Relaxed structures: Hf3Ti5Si8

In Hf3Ti5Si8, every Ti atom was replaced by Zr or Ta. Each began in the structure of Hf3Ti5Si8, and the atoms and the lattice relaxed within its symmetry.

Hf3Ta5Si8 (Pm), relaxed in PBE (GPAW):
{"group": "Pm", "cell": {"a": 6.647, "b": 3.803, "c": 10.184, "beta": 90.35}, "sites": [["Hf", "1a", 0.1723, 0, 0.4387], ["Hf", "1a", 0.6726, 0, 0.3147], ["Hf", "1b", 0.3256, 0.5, 0.1837], ["Si", "1a", 0.0384, 0, 0.1749], ["Si", "1a", 0.0427, 0, 0.6844], ["Si", "1a", 0.5463, 0, 0.5763], ["Si", "1a", 0.5468, 0, 0.0633], ["Si", "1b", 0.4578, 0.5, 0.4374], ["Si", "1b", 0.4579, 0.5, 0.9261], ["Si", "1b", 0.9533, 0.5, 0.3181], ["Si", "1b", 0.9573, 0.5, 0.82], ["Ta", "1a", 0.1783, 0, 0.9354], ["Ta", "1a", 0.6819, 0, 0.8133], ["Ta", "1b", 0.3193, 0.5, 0.6897], ["Ta", "1b", 0.8222, 0.5, 0.0583], ["Ta", "1b", 0.8274, 0.5, 0.5657]]}

Hf3Zr5Si8 (Pm), held on the lattice of Hf3Ti5Si8, relaxed in PBE (GPAW):
{"group": "Pm", "cell": {"a": 6.709, "b": 3.709, "c": 10.208, "beta": 90.3}, "sites": [["Hf", "1a", 0.176, 0, 0.4368], ["Hf", "1a", 0.676, 0, 0.3129], ["Hf", "1b", 0.3242, 0.5, 0.1876], ["Si", "1a", 0.0422, 0, 0.6805], ["Si", "1a", 0.0428, 0, 0.1814], ["Si", "1a", 0.5419, 0, 0.0702], ["Si", "1a", 0.5422, 0, 0.5685], ["Si", "1b", 0.4573, 0.5, 0.9314], ["Si", "1b", 0.4577, 0.5, 0.4297], ["Si", "1b", 0.9577, 0.5, 0.8187], ["Si", "1b", 0.9583, 0.5, 0.3196], ["Zr", "1a", 0.1755, 0, 0.9376], ["Zr", "1a", 0.6752, 0, 0.8134], ["Zr", "1b", 0.3244, 0.5, 0.686], ["Zr", "1b", 0.8242, 0.5, 0.5619], ["Zr", "1b", 0.8244, 0.5, 0.0637]]}
